Crystal record: BaTeI (Immm)

The starting structure is a calculated one from the Alexandria database (agm002026866).

The geometry is from r2SCAN (our DFT code, 500 eV cutoff) under symmetry constraints. Single-point runs followed with G0W0@HSE06 (VASP). Values from PBEsol (our DFT code) follow a separate relaxation.

Computing times, on virtual CPUs of a shared AMD EPYC server
Method | k-points | One run
r2SCAN (our DFT code) | 6×6×6 | 88 s on 1 CPU
PBEsol (our DFT code) | 6×6×6 | 54 s on 1 CPU
GLLB-SC (GPAW) | 6×6×6 | not given
TASK (GPAW) | 6×6×6 | not given
r2SCAN0 (VASP) | 3×3×3 | not given
HSE06 (VASP) | 3×3×3 | not given
G0W0@HSE06 (VASP) | 3×3×3 | not given
evGW0@PBEsol (VASP) | 3×3×3 | not given
One run is the wall time to compute the 6-atom cell from scratch, at fixed geometry with those k-points, plus any analysis of its bands, orbitals and charges, which differs between methods.

The G0W0@HSE06 k-mesh misses a band edge, which was reached by a step of 0.59 eV along the r2SCAN bands. Spin-orbit coupling is left out of the properties listed below, though the crystal holds I and Te. The formation energy's elemental references include the I2 molecule.

The crystal is orthorhombic (Immm). Its primitive cell in fractional coordinates:
a, b, c = 4.91, 6.721, 9.152 Å; α, β, γ = 111.54°, 105.56°, 90°
Te 0 0.2927 0
Te 0 0.7073 0
I 0.2914 0.7914 0.5828
I 0.7086 0.2086 0.4172
Ba 0.637 0.637 0.274
Ba 0.363 0.363 0.726

Ba has 4 I at 3.52 to 3.56 and 4 Te at 3.60 Å.

Property | r2SCAN | G0W0@HSE06 | PBEsol
Band gap (eV) | 1.24 | 2.78 | 0.73
Formation energy (eV/atom) | −1.841 | n/a | −1.603
Volume per atom (Å³) | 44.83 | n/a | 41.81
Mean static permittivity | 7.5 | n/a | n/a
Harmonic-mean electron mass (m_e) | 0.406 | n/a | n/a

In r2SCAN the gap is indirect; the valence edge is mainly Te p; the conduction edge is mainly Te p. The self-consistent evGW0@PBEsol in the program VASP gives a band gap of 2.56 eV.

At 0 K, r2SCAN finds no imaginary vibration at the zone centre, though PBEsol finds almost no stiffness against one strain.